Relaxed structures: Ba4PtPdBr2

One point defect at a time was put into Ba4PtPdBr2: Pd vacancy; Ba vacancy (next to 3 Br, 1 Pd and 2 Pt); Pt vacancy. The perfect cell has 32 atoms. Its lattice was held, and the atoms relaxed.

Ba4PtPdBr2 (P2/m), relaxed in r2SCAN:
{"group": "P2/m", "cell": {"a": 7.854, "b": 4.532, "c": 8.649, "beta": 107.55}, "sites": [["Ba", "2m", 0.2655, 0, 0.7865], ["Ba", "2n", 0.241, 0.5, 0.2144], ["Br", "1f", 0, 0.5, 0.5], ["Br", "1g", 0.5, 0, 0.5], ["Pd", "1a", 0, 0, 0], ["Pt", "1e", 0.5, 0.5, 0]]}

Ba4PtPdBr2 (P2/m), relaxed in PBEsol:
{"group": "P2/m", "cell": {"a": 7.696, "b": 4.44, "c": 8.533, "beta": 107.42}, "sites": [["Ba", "2m", 0.2648, 0, 0.7855], ["Ba", "2n", 0.2412, 0.5, 0.2154], ["Br", "1f", 0, 0.5, 0.5], ["Br", "1g", 0.5, 0, 0.5], ["Pd", "1a", 0, 0, 0], ["Pt", "1e", 0.5, 0.5, 0]]}

A neutral Pd vacancy in Ba4PtPdBr2 (P2/m), 32-atom cell, relaxed in r2SCAN:
{"group": "C2/m", "cell": {"a": 15.708, "b": 18.126, "c": 9.774, "beta": 122.47}, "sites": [["Ba", "4i", 0.2391, 0.5, 0.214], ["Ba", "4i", 0.2445, 0, 0.2156], ["Ba", "8j", 0.0138, 0.3748, 0.788], ["Ba", "8j", 0.0144, 0.1283, 0.7819], ["Ba", "8j", 0.2387, 0.2503, 0.2132], ["Br", "2c", 0, 0, 0.5], ["Br", "2d", 0, 0.5, 0.5], ["Br", "4h", 0, 0.2496, 0.5], ["Br", "8j", 0.2489, 0.1235, 0.4974], ["Pd", "2b", 0, 0.5, 0], ["Pd", "4g", 0, 0.2482, 0], ["Pt", "8j", 0.2484, 0.1247, 0.9995]]}

A neutral Pd vacancy in Ba4PtPdBr2 (P2/m), 32-atom cell, relaxed in PBEsol:
{"group": "C2/m", "cell": {"a": 15.392, "b": 17.76, "c": 9.629, "beta": 122.27}, "sites": [["Ba", "4i", 0.2391, 0.5, 0.2141], ["Ba", "4i", 0.2447, 0, 0.2172], ["Ba", "8j", 0.0135, 0.3748, 0.7871], ["Ba", "8j", 0.0136, 0.1282, 0.7804], ["Ba", "8j", 0.2388, 0.2503, 0.2138], ["Br", "2c", 0, 0, 0.5], ["Br", "2d", 0, 0.5, 0.5], ["Br", "4h", 0, 0.2493, 0.5], ["Br", "8j", 0.2493, 0.1238, 0.4982], ["Pd", "2b", 0, 0.5, 0], ["Pd", "4g", 0, 0.2479, 0], ["Pt", "8j", 0.2481, 0.1246, 0.9996]]}

A neutral Ba vacancy (next to 3 Br, 1 Pd and 2 Pt) in Ba4PtPdBr2 (P2/m), 32-atom cell, relaxed in r2SCAN:
31
Lattice="5.2499 0 8.2441 -7.854 9.0631 0.0032 -7.854 -9.0631 0.0032" pbc="T T T"
Pd -0.058 0 0.024
Ba -10.581 -4.559 1.718
Ba -2.79 0 1.73
Ba -10.581 4.559 1.718
Ba -6.568 -6.821 1.802
Ba -6.58 -2.249 1.844
Ba -10.598 0 1.791
Ba -6.58 2.249 1.844
Ba -6.568 6.821 1.802
Br -1.425 -2.397 4.016
Br -1.425 2.397 4.016
Br -13.022 0 4.083
Br -5.26 -4.506 4.185
Br -9.217 -2.24 4.166
Br -5.227 0 4.171
Br -9.217 2.24 4.166
Br -5.26 4.506 4.185
Ba -4.142 -6.855 6.511
Ba -0.014 -4.435 6.518
Ba -3.77 -2.204 6.476
Ba -7.855 0 6.519
Ba -3.77 2.204 6.476
Ba -0.014 4.435 6.518
Ba -4.142 6.855 6.511
Pd -0.781 0 8.075
Pd -2.67 -4.546 8.241
Pt -6.505 -2.246 8.226
Pt 1.093 -2.096 8.23
Pt 1.093 2.096 8.23
Pt -6.505 2.246 8.226
Pd -2.67 4.546 8.241

A neutral Ba vacancy (next to 3 Br, 1 Pd and 2 Pt) in Ba4PtPdBr2 (P2/m), 32-atom cell, relaxed in PBEsol:
31
Lattice="5.1446 0 8.1396 -7.6962 8.8798 0.0031 -7.6962 -8.8798 0.0031" pbc="T T T"
Pd -0.054 0 0.024
Ba -10.38 -4.5 1.694
Ba -2.731 0 1.723
Ba -10.38 4.5 1.694
Ba -6.412 -6.686 1.773
Ba -10.341 0 1.759
Ba -6.412 6.686 1.773
Ba -6.47 -2.219 1.851
Ba -6.47 2.219 1.851
Br -1.375 -2.342 3.967
Br -12.731 0 4.016
Br -1.375 2.342 3.967
Br -5.139 -4.408 4.139
Br -9.051 -2.207 4.123
Br -5.125 0 4.119
Br -9.051 2.207 4.123
Br -5.139 4.408 4.139
Ba -4.063 -6.722 6.423
Ba -0.009 -4.346 6.424
Ba -3.659 -2.14 6.403
Ba -7.7 0 6.418
Ba -3.659 2.14 6.403
Ba -0.009 4.346 6.424
Ba -4.063 6.722 6.423
Pd -0.886 0 7.967
Pd -2.618 -4.464 8.141
Pt -6.352 -2.203 8.113
Pt 1.03 -2.014 8.114
Pt 1.03 2.014 8.114
Pt -6.352 2.203 8.113
Pd -2.618 4.464 8.141

A neutral Pt vacancy in Ba4PtPdBr2 (P2/m), 32-atom cell, relaxed in r2SCAN:
{"group": "C2/m", "cell": {"a": 15.708, "b": 18.126, "c": 9.774, "beta": 122.47}, "sites": [["Ba", "4i", 0.2363, 0.5, 0.2147], ["Ba", "4i", 0.2465, 0, 0.2197], ["Ba", "8j", 0.0103, 0.3746, 0.7895], ["Ba", "8j", 0.0119, 0.1299, 0.7811], ["Ba", "8j", 0.2361, 0.2501, 0.2143], ["Br", "2c", 0, 0, 0.5], ["Br", "2d", 0, 0.5, 0.5], ["Br", "4h", 0, 0.2499, 0.5], ["Br", "8j", 0.2485, 0.1231, 0.4963], ["Pd", "8j", 0.2488, 0.1247, 0.9999], ["Pt", "2b", 0, 0.5, 0], ["Pt", "4g", 0, 0.2478, 0]]}

A neutral Pt vacancy in Ba4PtPdBr2 (P2/m), 32-atom cell, relaxed in PBEsol:
{"group": "C2/m", "cell": {"a": 15.392, "b": 17.76, "c": 9.629, "beta": 122.27}, "sites": [["Ba", "4i", 0.2365, 0.5, 0.2151], ["Ba", "4i", 0.2468, 0, 0.2215], ["Ba", "8j", 0.0103, 0.3746, 0.7887], ["Ba", "8j", 0.0115, 0.1296, 0.7797], ["Ba", "8j", 0.2364, 0.2502, 0.2149], ["Br", "2c", 0, 0, 0.5], ["Br", "2d", 0, 0.5, 0.5], ["Br", "4h", 0, 0.2496, 0.5], ["Br", "8j", 0.2488, 0.1235, 0.4969], ["Pd", "8j", 0.2485, 0.1244, 0], ["Pt", "2b", 0, 0.5, 0], ["Pt", "4g", 0, 0.2474, 0]]}
